Relaxed structures: GaAl2PAs2

In GaAl2PAs2, every P atom was replaced by N or Sb. Each began in the structure of GaAl2PAs2, and the atoms and the lattice relaxed within its symmetry.

GaAl2PAs2 (P3m1), relaxed in r2SCAN+rVV10 (VASP):
{"group": "P3m1", "cell": {"a": 3.953, "c": 9.69}, "sites": [["Al", "1a", 0, 0, 0], ["Al", "1c", "2/3", "1/3", 0.34], ["As", "1a", 0, 0, 0.7474], ["As", "1c", "2/3", "1/3", 0.0866], ["Ga", "1b", "1/3", "2/3", 0.66], ["P", "1b", "1/3", "2/3", 0.416]]}

GaAl2PAs2 (P3m1), relaxed in RPBE (SIESTA):
{"group": "P3m1", "cell": {"a": 4.05, "c": 9.93}, "sites": [["Al", "1a", 0, 0, 0.0009], ["Al", "1c", "2/3", "1/3", 0.34], ["As", "1a", 0, 0, 0.7488], ["As", "1c", "2/3", "1/3", 0.0871], ["Ga", "1b", "1/3", "2/3", 0.659], ["P", "1b", "1/3", "2/3", 0.4142]]}

GaAl2NAs2 (P3m1), relaxed in PBE (VASP):
{"group": "P3m1", "cell": {"a": 3.747, "c": 9.379}, "sites": [["Al", "1a", 0, 0, 0.9993], ["Al", "1c", "2/3", "1/3", 0.3671], ["As", "1a", 0, 0, 0.7365], ["As", "1c", "2/3", "1/3", 0.1043], ["Ga", "1b", "1/3", "2/3", 0.6271], ["N", "1b", "1/3", "2/3", 0.4157]]}

GaAl2NAs2 (P3m1), relaxed in r2SCAN+rVV10 (VASP):
{"group": "P3m1", "cell": {"a": 3.701, "c": 9.254}, "sites": [["Al", "1a", 0, 0, 0.9989], ["Al", "1c", "2/3", "1/3", 0.3666], ["As", "1a", 0, 0, 0.7361], ["As", "1c", "2/3", "1/3", 0.1043], ["Ga", "1b", "1/3", "2/3", 0.6284], ["N", "1b", "1/3", "2/3", 0.4158]]}

GaAl2NAs2 (P3m1), relaxed in RPBE (SIESTA):
{"group": "P3m1", "cell": {"a": 3.805, "c": 9.472}, "sites": [["Al", "1a", 0, 0, 0.0003], ["Al", "1c", "2/3", "1/3", 0.3664], ["As", "1a", 0, 0, 0.7376], ["As", "1c", "2/3", "1/3", 0.1034], ["Ga", "1b", "1/3", "2/3", 0.6273], ["N", "1b", "1/3", "2/3", 0.415]]}

GaAl2SbAs2 (P3m1), relaxed in PBE (VASP):
{"group": "P3m1", "cell": {"a": 4.18, "c": 10.235}, "sites": [["Al", "1a", 0, 0, 0.0003], ["Al", "1c", "2/3", "1/3", 0.3184], ["As", "1a", 0, 0, 0.7576], ["As", "1c", "2/3", "1/3", 0.0755], ["Ga", "1b", "1/3", "2/3", 0.6801], ["Sb", "1b", "1/3", "2/3", 0.4182]]}

GaAl2SbAs2 (P3m1), relaxed in RPBE (SIESTA):
{"group": "P3m1", "cell": {"a": 4.235, "c": 10.364}, "sites": [["Al", "1a", 0, 0, 0.0009], ["Al", "1c", "2/3", "1/3", 0.3189], ["As", "1a", 0, 0, 0.7585], ["As", "1c", "2/3", "1/3", 0.0761], ["Ga", "1b", "1/3", "2/3", 0.6792], ["Sb", "1b", "1/3", "2/3", 0.4164]]}
